Relaxed structures from a DFT study of Ce on Si's site in SiO2 (P3221)

They can include metastable forms and reference structures, such as a clean host or a free molecule. Learned potentials proposed many of the starting structures, and made any amorphous part.

A periodic cell (CeO48Si23), relaxed in r2SCAN:
72
Lattice="-4.9196 -8.521 0 -9.8392 0 0 0 0 -10.8317" pbc="T T T"
Si -13.413 -6.218 -10.808
Si -6.136 -1.975 -10.789
O -9.508 -2.058 -10.41
O -11.893 -5.959 -10.317
O -6.953 -5.948 -10.185
O -4.676 -1.705 -10.16
O -2.195 -2.544 -9.761
O -9.401 -6.701 -9.707
O -7.109 -2.569 -9.625
O -4.484 -6.639 -9.52
Si -10.915 -6.603 -9.188
Si -8.659 -2.587 -9.147
Si -3.609 -2.211 -9.06
Si -5.988 -6.379 -8.949
O -11.447 -8.065 -8.811
O -9.156 -4.023 -8.587
O -6.468 -7.78 -8.311
O -4.126 -3.546 -8.323
O -3.435 -1.06 -7.953
O -8.944 -1.586 -7.928
O -10.979 -5.678 -7.836
O -6.014 -5.223 -7.809
Si -10.035 -4.474 -7.289
Si -7.403 -8.52 -7.221
Si -5.117 -4.046 -7.152
Ce -7.816 -0.004 -7.22
O -10.931 -3.292 -6.636
O -6.059 -2.839 -6.606
O -8.357 -7.457 -6.495
O -4.015 -6.929 -6.528
O -9.049 -4.974 -6.114
O -1.554 -0.739 -6.127
O -4.244 -4.499 -5.85
O -6.523 -0.454 -5.628
Si -10.908 -2.14 -5.494
Si -8.531 -6.312 -5.383
Si -3.739 -5.936 -5.299
Si -5.993 -1.917 -5.251
O -9.402 -1.879 -4.924
O -12.029 -5.954 -4.818
O -7.116 -5.984 -4.682
O -4.479 -1.821 -4.732
O -9.596 -6.82 -4.282
O -2.031 -2.576 -4.258
O -6.974 -2.562 -4.125
O -4.589 -6.474 -4.041
Si -11.056 -6.548 -3.654
Si -8.493 -2.302 -3.635
Si -3.479 -2.323 -3.576
Si -6.102 -6.42 -3.506
O -11.636 -7.881 -2.963
O -6.501 -7.879 -2.955
O -9.079 -3.668 -3.023
O -4.075 -3.665 -2.9
O -10.918 -5.464 -2.47
O -8.56 -1.133 -2.512
O -3.412 -1.169 -2.445
O -6.116 -5.318 -2.33
Si -10 -4.302 -1.859
Si -5.08 -4.219 -1.753
Si -7.641 0 -1.805
Si -2.511 0 -1.803
O -11.039 -3.204 -1.286
O -8.335 -7.353 -1.164
O -13.478 -7.386 -1.1
O -5.999 -3.057 -1.143
O -8.999 -4.858 -0.71
O -4.162 -4.852 -0.586
O -6.718 -0.641 -0.646
O -1.585 -0.643 -0.649
Si -11.023 -2.105 -0.107
Si -8.402 -6.2 -0.033

A periodic cell (CeO48Si23, charge +2), relaxed in r2SCAN:
72
Lattice="-4.9196 -8.521 0 -9.8392 0 0 0 0 -10.8317" pbc="T T T"
Si -8.555 -6.323 -10.825
Si -10.927 -2.012 -10.663
O -11.953 -5.672 -10.24
O -4.639 -1.704 -10.204
O -7.157 -5.891 -10.121
O -4.568 -6.541 -9.75
O -9.62 -6.855 -9.725
O -7.009 -2.688 -9.692
O -9.511 -1.784 -9.731
O -2.168 -2.465 -9.567
Si -11.085 -6.507 -9.14
Si -6.057 -6.336 -9.099
Si -8.402 -2.748 -8.958
Si -3.657 -2.182 -9.022
O -11.996 -7.816 -8.8
O -6.41 -7.831 -8.508
O -9.072 -4.103 -8.485
O -4.21 -3.503 -8.296
Ce -13.77 -8.351 -7.932
O -3.556 -0.977 -7.949
O -5.842 -5.457 -7.78
O -10.938 -5.691 -7.746
O -8.186 -2.041 -7.356
Si -7.377 -8.516 -7.341
Si -9.957 -4.559 -7.163
Si -4.919 -4.306 -7.102
O -7.016 -1.243 -6.901
O -1.254 -0.781 -6.573
O -10.781 -3.326 -6.55
O -8.154 -7.483 -6.428
O -13.598 -7.47 -6.155
O -5.944 -3.444 -6.239
O -3.807 -4.903 -6.111
O -8.938 -5.048 -6.027
Si -1.229 -2.087 -5.574
Si -6.314 -2.085 -5.522
Si -8.327 -6.341 -5.294
Si -13.292 -6.178 -5.2
O -2.639 -2.286 -4.867
O -11.745 -6.143 -4.786
O -5.034 -1.381 -4.832
O -6.863 -6.035 -4.713
O -9.939 -1.734 -4.51
O -7.42 -2.282 -4.422
O -9.315 -6.819 -4.102
O -4.383 -6.396 -3.912
Si -3.854 -2.002 -3.85
Si -10.811 -6.571 -3.531
Si -8.735 -2.129 -3.524
Si -5.933 -6.405 -3.447
O -4.346 -3.407 -3.2
O -9.029 -3.562 -2.868
O -11.38 -7.918 -2.845
O -6.356 -7.83 -2.836
O -3.375 -1.054 -2.632
O -10.876 -5.368 -2.444
O -8.536 -0.986 -2.406
O -6.083 -5.252 -2.331
Si -5.107 -4.043 -1.913
Si -12.458 -8.419 -1.75
Si -2.446 -0.019 -1.798
Si -9.939 -4.261 -1.745
O -6.031 -2.895 -1.277
O -13.312 -7.169 -1.181
O -8.341 -7.464 -1.095
O -10.77 -3.133 -0.952
O -4.084 -4.61 -0.773
O -9.014 -4.938 -0.633
O -1.547 -0.668 -0.59
O -6.776 -0.554 -0.476
Si -3.535 -5.971 -0.116
Si -6.099 -1.931 -0.004

A periodic cell (CeO48Si23, charge -2, atomic moments summing to 1.5 μB), relaxed in r2SCAN:
72
Lattice="-4.9196 -8.521 0 -9.8392 0 0 0 0 -10.8317" pbc="T T T"
Si -8.484 -6.267 -10.786
O -9.44 -2.128 -10.497
Si -6.118 -1.569 -10.521
O -11.899 -6.174 -10.384
O -7.012 -5.991 -10.153
O -4.486 -1.562 -10.203
O -2.103 -2.52 -9.709
O -9.427 -6.821 -9.634
O -4.535 -6.692 -9.552
O -7.109 -2.418 -9.471
O -6.343 -0.087 -9.412
Si -11.014 -6.938 -9.189
Si -8.686 -2.53 -9.105
Si -3.544 -2.162 -9.063
Si -6.012 -6.403 -8.94
O -9.095 -4.025 -8.602
O -4.184 -3.49 -8.412
O -6.493 -7.782 -8.262
O -10.964 -5.724 -7.95
O -9.183 -1.538 -7.975
O -3.379 -1.101 -7.861
O -6.014 -5.214 -7.842
Si -10.036 -4.55 -7.378
Ce -7.718 -0.007 -7.395
Si -5.119 -4.023 -7.207
Si -2.419 -0.04 -7.136
O -10.958 -3.395 -6.68
O -6.075 -2.871 -6.587
O -4.147 -7.048 -6.436
O -8.244 -7.511 -6.337
O -9.051 -5.039 -6.175
O -1.513 -0.824 -6.063
O -4.179 -4.498 -5.979
O -6.45 -0.443 -5.63
Si -10.9 -2.273 -5.519
Si -3.776 -5.953 -5.373
Si -8.523 -6.297 -5.332
Si -5.992 -1.899 -5.256
O -12.043 -5.902 -4.923
O -9.399 -2.103 -4.941
O -4.462 -1.897 -4.747
O -7.175 -5.861 -4.556
O -9.629 -6.789 -4.266
O -2.037 -2.691 -4.273
O -6.948 -2.56 -4.093
O -4.596 -6.193 -3.992
Si -11.126 -6.5 -3.733
Si -8.484 -2.363 -3.633
Si -3.451 -2.3 -3.572
Si -6.083 -6.188 -3.404
O -11.807 -7.792 -3.086
O -9.014 -3.706 -2.917
O -6.384 -7.659 -2.813
O -4.09 -3.476 -2.69
O -8.66 -1.115 -2.614
O -3.266 -1.015 -2.616
O -10.978 -5.422 -2.538
O -6.147 -5.073 -2.245
Si -12.642 -8.51 -1.912
Si -7.353 -8.445 -1.797
Si -10.035 -4.334 -1.833
Si -5.108 -4.028 -1.537
O -11.072 -3.212 -1.291
O -13.594 -7.444 -1.138
O -8.349 -7.384 -1.123
O -6.671 -0.646 -0.927
O -5.946 -2.94 -0.763
O -9.124 -4.957 -0.656
O -1.554 -0.656 -0.657
O -4.132 -4.878 -0.553
Si -10.977 -2.115 -0.108
Si -13.439 -6.288 -0.001

A periodic cell (CeO48Si23, charge -4, atomic moments summing to 1.3 μB), relaxed in r2SCAN:
72
Lattice="-4.9196 -8.521 0 -9.8392 0 0 0 0 -10.8317" pbc="T T T"
Si -13.444 -6.345 -10.811
Si -8.595 -6.289 -10.71
O -9.406 -2.207 -10.602
Si -6.053 -1.54 -10.507
O -11.919 -6.244 -10.373
O -7.085 -6.003 -10.164
O -4.385 -1.615 -10.232
O -2.029 -2.496 -9.655
O -4.607 -6.706 -9.581
O -7.05 -2.578 -9.609
O -9.511 -6.719 -9.497
O -6.318 -0.259 -9.446
Si -8.604 -2.483 -9.195
Si -6.064 -6.404 -8.965
Si -3.499 -2.179 -9.04
Si -11.122 -6.766 -8.933
O -8.947 -3.911 -8.506
O -4.164 -3.507 -8.404
O -6.556 -7.772 -8.273
O -11.151 -5.171 -8.197
O -9.122 -1.374 -8.196
O -6.052 -5.209 -7.871
O -3.345 -1.151 -7.797
Si -10.067 -4.349 -7.415
Ce -7.452 -0.135 -7.364
Si -5.129 -4.045 -7.227
Si -2.439 -0.015 -7.113
O -10.886 -3.159 -6.658
O -6.057 -2.875 -6.575
O -13.91 -7.179 -6.521
O -8.314 -7.494 -6.361
O -9.209 -5.048 -6.203
O -4.227 -4.601 -6.011
O -1.5 -0.678 -5.976
Si -8.611 -6.274 -5.367
Si -3.812 -6.074 -5.448
Si -10.829 -2.116 -5.45
O -6.327 -0.48 -5.448
Si -5.93 -1.969 -5.19
O -12.099 -5.919 -4.938
O -9.303 -1.996 -4.921
O -4.38 -2.042 -4.742
O -7.248 -5.829 -4.599
O -9.67 -6.776 -4.257
O -1.921 -2.601 -4.193
O -4.687 -6.335 -4.089
O -6.904 -2.655 -4.047
Si -11.177 -6.494 -3.748
Si -8.437 -2.377 -3.6
Si -6.152 -6.2 -3.454
Si -3.384 -2.344 -3.526
O -11.863 -7.766 -3.083
O -9.054 -3.71 -2.926
O -6.543 -7.625 -2.793
O -3.963 -3.592 -2.707
O -11.036 -5.403 -2.563
O -8.617 -1.156 -2.56
O -3.338 -1.054 -2.551
O -6.116 -5.066 -2.312
Si -7.688 -0.008 -1.88
Si -10.081 -4.341 -1.838
Si -7.439 -8.456 -1.74
Si -5.052 -4.06 -1.569
O -11.129 -3.228 -1.287
O -13.612 -7.513 -1.109
O -8.467 -7.469 -1.002
O -6.562 -0.653 -0.992
O -5.837 -2.911 -0.851
O -9.18 -5 -0.676
O -1.551 -0.663 -0.662
O -4.135 -4.944 -0.567
Si -10.967 -2.124 -0.11

A periodic cell (CeO48Si23, charge -3, atomic moments summing to 0.9 μB), relaxed in r2SCAN:
72
Lattice="-4.9196 -8.521 0 -9.8392 0 0 0 0 -10.8317" pbc="T T T"
Si -13.453 -6.347 -10.817
Si -8.597 -6.292 -10.704
O -9.398 -2.223 -10.611
Si -6.05 -1.551 -10.515
O -11.929 -6.26 -10.37
O -7.092 -5.997 -10.151
O -4.387 -1.604 -10.223
O -2.027 -2.495 -9.664
O -4.614 -6.695 -9.581
O -7.044 -2.598 -9.625
O -9.514 -6.738 -9.496
O -6.332 -0.29 -9.413
Si -8.597 -2.502 -9.208
Si -6.067 -6.394 -8.959
Si -3.491 -2.176 -9.041
Si -11.124 -6.773 -8.941
O -8.943 -3.922 -8.505
O -4.164 -3.498 -8.403
O -6.555 -7.757 -8.256
O -11.144 -5.191 -8.188
O -9.117 -1.391 -8.207
O -6.047 -5.2 -7.863
O -3.332 -1.154 -7.794
Si -10.064 -4.355 -7.415
Ce -7.489 -0.14 -7.386
Si -5.122 -4.038 -7.225
Si -2.439 -0.011 -7.11
O -10.879 -3.162 -6.66
O -6.046 -2.861 -6.577
O -13.896 -7.16 -6.523
O -8.32 -7.501 -6.353
O -9.216 -5.056 -6.196
O -4.229 -4.586 -6
O -1.495 -0.675 -5.977
Si -10.831 -2.116 -5.456
O -6.349 -0.475 -5.476
Si -8.616 -6.281 -5.361
Si -3.808 -6.059 -5.443
Si -5.932 -1.955 -5.195
O -12.099 -5.911 -4.926
O -9.314 -1.998 -4.91
O -4.391 -2.014 -4.729
O -7.257 -5.838 -4.592
O -9.677 -6.783 -4.256
O -1.93 -2.594 -4.206
O -4.696 -6.336 -4.099
O -6.914 -2.651 -4.071
Si -11.18 -6.495 -3.738
Si -8.438 -2.383 -3.597
Si -6.152 -6.199 -3.452
Si -3.385 -2.336 -3.528
O -11.868 -7.769 -3.082
O -9.051 -3.716 -2.924
O -6.544 -7.618 -2.786
O -3.959 -3.589 -2.719
O -11.03 -5.403 -2.56
O -8.605 -1.168 -2.555
O -3.318 -1.056 -2.549
O -6.111 -5.055 -2.324
Si -7.689 -0.009 -1.875
Si -10.08 -4.341 -1.833
Si -7.431 -8.456 -1.733
Si -5.045 -4.056 -1.579
O -11.127 -3.223 -1.295
O -13.62 -7.516 -1.114
O -8.455 -7.468 -0.997
O -6.564 -0.637 -0.974
O -5.817 -2.894 -0.869
O -9.187 -5.005 -0.67
O -1.54 -0.663 -0.664
O -4.134 -4.945 -0.579
Si -10.958 -2.126 -0.114

A periodic cell (CeO48Si23, charge -1, atomic moments summing to 0.9 μB), relaxed in r2SCAN:
72
Lattice="-4.9196 -8.521 0 -9.8392 0 0 0 0 -10.8317" pbc="T T T"
Si -13.398 -6.213 -10.798
Si -6.171 -1.974 -10.747
O -9.495 -2.129 -10.445
O -11.869 -5.966 -10.34
O -6.952 -5.913 -10.166
O -4.691 -1.706 -10.159
O -2.212 -2.558 -9.803
O -9.382 -6.726 -9.716
O -7.137 -2.551 -9.575
O -4.486 -6.57 -9.511
Si -10.914 -6.683 -9.213
Si -8.704 -2.603 -9.111
Si -3.606 -2.196 -9.073
O -11.433 -8.138 -8.92
Si -5.978 -6.316 -8.918
O -9.161 -4.09 -8.624
O -6.454 -7.719 -8.283
O -4.114 -3.506 -8.292
O -3.389 -1.022 -8.005
O -10.971 -5.745 -7.858
O -9.103 -1.661 -7.915
O -6.036 -5.136 -7.806
Si -10.037 -4.534 -7.323
Ce -7.856 -0.021 -7.213
Si -2.441 0.001 -7.22
Si -5.121 -3.984 -7.118
O -4.138 -6.848 -6.565
O -10.95 -3.377 -6.637
O -6.047 -2.763 -6.584
O -8.316 -7.501 -6.439
O -9.037 -5.015 -6.145
O -1.534 -0.794 -6.15
O -4.258 -4.435 -5.812
Si -10.89 -2.2 -5.523
O -6.501 -0.381 -5.502
Si -8.528 -6.328 -5.369
Si -3.776 -5.921 -5.345
Si -5.982 -1.838 -5.218
O -12.054 -5.965 -4.863
O -9.391 -1.948 -4.94
O -4.449 -1.802 -4.723
O -7.132 -5.969 -4.644
O -9.608 -6.816 -4.279
O -2.017 -2.606 -4.271
O -6.941 -2.562 -4.099
O -4.579 -6.422 -4.027
Si -11.09 -6.548 -3.695
Si -8.471 -2.309 -3.645
Si -3.457 -2.323 -3.581
Si -6.085 -6.399 -3.494
O -6.458 -7.87 -2.951
O -9.041 -3.671 -3.006
O -11.653 -7.842 -2.925
O -4.094 -3.629 -2.876
O -10.941 -5.43 -2.537
O -3.355 -1.166 -2.451
O -8.583 -1.112 -2.549
O -6.113 -5.312 -2.303
Si -10.005 -4.311 -1.883
Si -7.382 -8.52 -1.802
Si -7.667 0.001 -1.805
Si -5.08 -4.208 -1.729
O -11.048 -3.208 -1.322
O -8.28 -7.356 -1.154
O -13.506 -7.406 -1.067
O -6.02 -3.09 -1.076
O -9.026 -4.894 -0.732
O -6.74 -0.679 -0.68
O -1.539 -0.65 -0.651
O -4.122 -4.847 -0.602
Si -11.01 -2.128 -0.125
Si -8.39 -6.2 -0.023

A periodic cell (CeO48Si23, charge +1, atomic moments summing to 0.8 μB), relaxed in r2SCAN:
72
Lattice="-4.9196 -8.521 0 -9.8392 0 0 0 0 -10.8317" pbc="T T T"
Si -8.545 -6.328 -10.779
O -11.93 -6.01 -10.269
O -7.116 -6.015 -10.079
O -4.839 -1.645 -10.039
O -7.21 -2.809 -9.893
O -2.312 -2.481 -9.881
O -9.618 -1.804 -9.936
O -9.548 -6.943 -9.671
O -4.549 -6.585 -9.594
Si -11.052 -6.747 -9.107
Si -8.6 -2.784 -9.094
Si -3.665 -2.174 -9.079
Si -6.031 -6.32 -8.961
O -11.797 -8.122 -8.693
O -9.279 -4.191 -8.705
O -6.317 -7.776 -8.27
O -4.075 -3.548 -8.348
O -3.393 -1.028 -7.969
O -11.022 -5.816 -7.773
O -5.974 -5.213 -7.791
O -8.434 -2.036 -7.667
Ce -8.713 -0.013 -7.705
Si -10.049 -4.616 -7.322
Si -5.032 -4.052 -7.157
Si -2.392 -0.037 -7.225
O -10.908 -3.415 -6.665
O -5.952 -2.834 -6.63
O -13.725 -6.98 -6.442
O -1.264 -0.844 -6.378
O -8.163 -7.563 -6.331
O -8.97 -5.076 -6.217
O -6.746 -0.424 -5.991
O -4.148 -4.515 -5.881
Si -10.902 -2.246 -5.557
Si -6.048 -1.824 -5.387
Si -8.445 -6.317 -5.343
Si -3.643 -5.917 -5.248
O -11.951 -5.879 -4.764
O -9.496 -2.016 -4.825
O -4.604 -1.562 -4.734
O -7.062 -5.876 -4.644
O -2.194 -2.492 -4.454
O -9.533 -6.78 -4.244
O -7.014 -2.339 -4.217
O -4.545 -6.432 -4.019
Si -3.568 -2.208 -3.665
Si -10.983 -6.47 -3.604
Si -8.499 -2.268 -3.586
Si -6.057 -6.359 -3.474
O -4.115 -3.605 -3.058
O -6.506 -7.813 -2.954
O -11.578 -7.816 -2.933
O -8.848 -3.664 -2.868
O -10.856 -5.341 -2.459
O -8.578 -1.044 -2.531
O -3.337 -1.174 -2.449
O -6.063 -5.278 -2.279
Si -7.399 -8.497 -1.799
Si -12.571 -8.447 -1.816
Si -9.882 -4.264 -1.775
Si -5.018 -4.137 -1.819
O -5.873 -2.901 -1.275
O -13.501 -7.294 -1.158
O -10.761 -3.051 -1.184
O -8.38 -7.404 -1.138
O -9.056 -4.937 -0.571
O -4.076 -4.736 -0.64
O -6.825 -0.603 -0.599
O -1.504 -0.543 -0.634
Si -3.581 -6.139 -0.029
Si -10.969 -1.978 -0.009
Si -6.193 -1.966 -0.013

A periodic cell (CeO48Si23, charge +2), relaxed in r2SCAN:
72
Lattice="-4.9196 -8.521 0 -9.8392 0 0 0 0 -10.8317" pbc="T T T"
Si -8.557 -6.433 -10.826
Si -1.137 -1.91 -10.787
O -11.9 -5.786 -10.272
O -7.117 -6.18 -10.133
O -7.391 -2.876 -10.096
O -2.386 -2.482 -9.969
O -4.974 -1.831 -9.909
O -9.598 -6.973 -9.706
O -9.72 -1.665 -9.721
O -4.517 -6.483 -9.576
Si -11.073 -6.634 -9.159
Si -8.621 -2.764 -9.092
Si -6.03 -6.216 -8.994
Si -3.661 -2.169 -9.048
O -11.985 -7.96 -8.876
O -9.344 -4.117 -8.641
O -6.203 -7.59 -8.092
O -3.872 -3.47 -8.115
O -3.299 -0.883 -8.124
O -6.045 -4.953 -7.997
Ce -8.747 -0.015 -7.91
O -11.011 -5.84 -7.741
O -8.202 -1.963 -7.738
Si -10.037 -4.641 -7.252
Si -2.327 -0.012 -7.216
Si -4.93 -4.152 -7.116
O -10.861 -3.484 -6.495
O -1.15 -0.899 -6.489
O -4.09 -5.369 -6.326
O -8.888 -5.168 -6.263
O -5.687 -2.936 -6.324
O -8.125 -7.687 -6.202
O -6.759 -0.148 -6.142
O -12.995 -8.059 -5.693
Si -1.32 -2.241 -5.527
Si -6.319 -1.742 -5.405
Si -8.335 -6.342 -5.323
Si -13.228 -6.333 -5.218
O -2.84 -2.276 -5.012
O -11.785 -5.882 -4.751
O -6.889 -5.894 -4.755
O -7.671 -2.244 -4.762
O -10.199 -2.08 -4.263
O -5.178 -1.374 -4.335
O -9.359 -6.686 -4.123
O -4.457 -6.667 -4.09
Si -3.846 -2.115 -3.752
Si -8.745 -2.174 -3.569
Si -10.82 -6.377 -3.517
Si -5.971 -6.438 -3.537
O -4.181 -3.611 -3.205
O -6.534 -7.845 -3.019
O -11.453 -7.676 -2.812
O -8.666 -3.563 -2.751
O -8.498 -0.901 -2.616
O -10.792 -5.139 -2.495
O -3.256 -1.263 -2.523
O -5.943 -5.371 -2.339
Si -4.998 -4.141 -1.901
Si -2.479 -0.02 -1.855
Si -12.491 -8.387 -1.795
Si -9.746 -4.191 -1.723
O -5.861 -2.909 -1.355
O -8.443 -7.506 -1.19
O -13.422 -7.256 -1.092
O -10.535 -2.966 -1.055
O -4.057 -4.673 -0.691
O -1.495 -0.509 -0.653
O -9.009 -5.016 -0.573
O -6.785 -0.629 -0.605
Si -6.236 -2.042 -0.059
Si -3.539 -6.041 -0.034

A periodic cell (CeO48Si23, charge +1, atomic moments summing to 0.9 μB), relaxed in r2SCAN:
72
Lattice="-4.9196 -8.521 0 -9.8392 0 0 0 0 -10.8317" pbc="T T T"
Si -3.617 -6.222 -10.816
Si -6.15 -1.949 -10.788
O -9.551 -2.054 -10.495
O -11.943 -6.032 -10.278
O -7.017 -5.931 -10.176
O -4.707 -1.659 -10.136
O -2.226 -2.523 -9.776
O -9.45 -6.726 -9.715
O -4.554 -6.66 -9.566
O -7.154 -2.475 -9.591
Si -8.729 -2.593 -9.237
Si -10.94 -6.593 -9.144
Si -3.632 -2.197 -9.055
Si -6.04 -6.399 -8.971
O -11.432 -8.063 -8.67
O -9.176 -4.001 -8.598
O -4.178 -3.544 -8.358
O -6.501 -7.796 -8.316
O -9.148 -1.567 -8.031
O -3.446 -1.091 -7.904
O -10.989 -5.642 -7.826
O -6.042 -5.255 -7.811
Si -10.036 -4.455 -7.278
Si -5.142 -4.072 -7.184
Ce -7.77 -0.335 -7.174
Si -2.49 -0.009 -7.203
O -13.502 -7.026 -6.552
O -10.929 -3.278 -6.618
O -6.067 -2.842 -6.59
O -8.357 -7.465 -6.471
O -9.028 -4.96 -6.13
O -1.523 -0.723 -6.115
O -4.248 -4.587 -5.923
Si -10.876 -2.123 -5.479
O -6.446 -0.46 -5.549
Si -8.511 -6.292 -5.386
Si -3.665 -5.967 -5.321
Si -5.926 -1.971 -5.204
O -9.325 -1.893 -4.976
O -11.998 -5.876 -4.751
O -4.399 -1.873 -4.765
O -7.099 -5.937 -4.697
O -9.573 -6.786 -4.274
O -4.599 -6.565 -4.161
O -1.958 -2.54 -4.207
O -6.927 -2.57 -4.082
Si -11.017 -6.523 -3.619
Si -8.467 -2.3 -3.632
Si -6.079 -6.417 -3.543
Si -3.421 -2.307 -3.547
O -11.601 -7.872 -2.961
O -6.519 -7.855 -2.973
O -9.077 -3.644 -3.002
O -4.047 -3.633 -2.877
O -8.55 -1.101 -2.55
O -3.443 -1.119 -2.458
O -10.901 -5.46 -2.421
O -6.034 -5.317 -2.368
Si -12.565 -8.495 -1.819
Si -7.466 -8.462 -1.819
Si -10.015 -4.259 -1.839
Si -5.058 -4.199 -1.739
O -11.095 -3.167 -1.327
O -8.379 -7.288 -1.204
O -13.494 -7.352 -1.15
O -6.014 -3.065 -1.111
O -9.045 -4.8 -0.654
O -1.643 -0.595 -0.65
O -4.143 -4.82 -0.565
O -6.752 -0.619 -0.634
Si -1.252 -2.068 -0.146
Si -8.46 -6.178 -0.031

A periodic cell (CeO48Si23, charge +1, atomic moments summing to 0.9 μB), relaxed in r2SCAN:
72
Lattice="-4.9196 -8.521 0 -9.8392 0 0 0 0 -10.8317" pbc="T T T"
O -9.521 -2.175 -10.614
O -11.962 -6.193 -10.308
O -7.066 -5.904 -10.221
O -4.658 -1.621 -10.154
O -2.199 -2.556 -9.818
O -9.464 -6.798 -9.736
O -7.094 -2.526 -9.689
O -4.615 -6.653 -9.612
Si -8.665 -2.6 -9.331
Si -10.953 -6.663 -9.146
Si -3.599 -2.216 -9.084
Si -6.092 -6.376 -9.015
O -11.42 -8.102 -8.558
O -9.058 -3.968 -8.587
O -6.586 -7.76 -8.365
O -4.197 -3.56 -8.423
O -9.109 -1.431 -8.276
O -10.988 -5.585 -7.932
O -3.377 -1.168 -7.889
O -6.075 -5.243 -7.845
Si -9.99 -4.465 -7.34
Si -5.158 -4.066 -7.237
Si -2.458 -0.037 -7.218
Ce -7.816 -0.356 -7.114
O -10.853 -3.265 -6.686
O -13.536 -7.027 -6.628
O -6.072 -2.83 -6.633
O -8.341 -7.58 -6.394
O -9.034 -5.053 -6.192
O -1.38 -0.709 -6.199
O -4.262 -4.583 -5.976
Si -10.815 -2.126 -5.54
O -6.484 -0.499 -5.521
Si -8.524 -6.347 -5.385
Si -3.683 -5.973 -5.391
Si -5.921 -2.002 -5.216
O -9.256 -1.931 -5.026
O -12.01 -5.905 -4.834
O -4.39 -1.894 -4.795
O -7.126 -5.946 -4.695
O -9.599 -6.803 -4.272
O -1.926 -2.522 -4.292
O -4.608 -6.575 -4.226
O -6.895 -2.663 -4.101
Si -11.064 -6.543 -3.669
Si -8.433 -2.374 -3.659
Si -6.071 -6.422 -3.57
Si -3.382 -2.328 -3.603
O -9.093 -3.707 -3.053
O -11.662 -7.879 -3.007
O -6.493 -7.862 -2.99
O -3.969 -3.681 -2.951
O -8.521 -1.186 -2.57
O -10.986 -5.463 -2.486
O -3.398 -1.155 -2.498
O -5.995 -5.319 -2.401
Si -10.064 -4.296 -1.898
Si -7.656 -0.021 -1.85
Si -7.442 -8.487 -1.848
Si -4.975 -4.225 -1.797
O -11.128 -3.172 -1.416
O -13.554 -7.451 -1.164
O -8.374 -7.327 -1.235
O -5.878 -3.048 -1.17
O -9.136 -4.869 -0.698
O -6.71 -0.631 -0.686
O -1.619 -0.618 -0.675
O -4.065 -4.877 -0.637
Si -1.243 -2.107 -0.204
Si -8.501 -6.22 -0.064
Si -3.638 -6.298 -0.02
Si -6.077 -1.95 -0.013

A periodic cell (CeO48Si23), relaxed in r2SCAN:
72
Lattice="-4.9196 -8.521 0 -9.8392 0 0 0 0 -10.8317" pbc="T T T"
Si -3.615 -6.232 -10.807
Si -6.146 -1.974 -10.789
O -9.531 -2.109 -10.443
O -11.939 -6.011 -10.293
O -7.037 -5.939 -10.16
O -4.698 -1.686 -10.14
O -2.224 -2.561 -9.764
O -9.466 -6.776 -9.704
O -7.126 -2.592 -9.644
O -4.561 -6.635 -9.549
Si -10.973 -6.652 -9.154
Si -8.68 -2.62 -9.176
Si -3.632 -2.223 -9.051
Si -6.048 -6.379 -8.948
O -11.523 -8.096 -8.738
O -9.153 -4.056 -8.595
O -6.516 -7.785 -8.311
O -4.174 -3.56 -8.337
O -8.996 -1.609 -7.972
O -3.434 -1.104 -7.916
O -10.997 -5.687 -7.833
O -6.059 -5.233 -7.796
Si -10.036 -4.5 -7.297
Si -5.152 -4.056 -7.154
Si -2.487 -0.025 -7.203
Ce -7.871 -0.092 -7.141
O -4.013 -6.926 -6.577
O -10.919 -3.312 -6.635
O -6.085 -2.845 -6.591
O -8.359 -7.508 -6.442
O -9.05 -5.009 -6.124
O -1.509 -0.75 -6.136
O -4.266 -4.507 -5.86
O -6.512 -0.469 -5.585
Si -10.884 -2.158 -5.499
Si -8.541 -6.333 -5.365
Si -3.754 -5.949 -5.33
Si -5.98 -1.936 -5.227
O -9.366 -1.908 -4.94
O -12.048 -5.979 -4.839
O -7.135 -5.983 -4.659
O -4.456 -1.845 -4.74
O -9.613 -6.82 -4.263
O -2.004 -2.573 -4.255
O -4.607 -6.507 -4.08
O -6.955 -2.582 -4.094
Si -11.083 -6.553 -3.659
Si -8.483 -2.323 -3.622
Si -3.457 -2.33 -3.576
Si -6.103 -6.426 -3.502
O -11.652 -7.881 -2.95
O -9.084 -3.678 -2.999
O -6.503 -7.878 -2.936
O -4.056 -3.673 -2.908
O -10.972 -5.446 -2.495
O -8.57 -1.14 -2.517
O -3.409 -1.173 -2.448
O -6.09 -5.319 -2.333
Si -10.047 -4.304 -1.86
Si -7.443 -8.52 -1.793
Si -5.062 -4.214 -1.757
Si -7.665 -0.002 -1.8
O -11.09 -3.194 -1.313
O -8.362 -7.357 -1.165
O -5.977 -3.044 -1.151
O -13.517 -7.394 -1.109
O -9.091 -4.888 -0.688
O -4.149 -4.845 -0.588
O -6.746 -0.643 -0.635
O -1.611 -0.642 -0.627
Si -11.056 -2.117 -0.113
Si -8.475 -6.225 -0.015
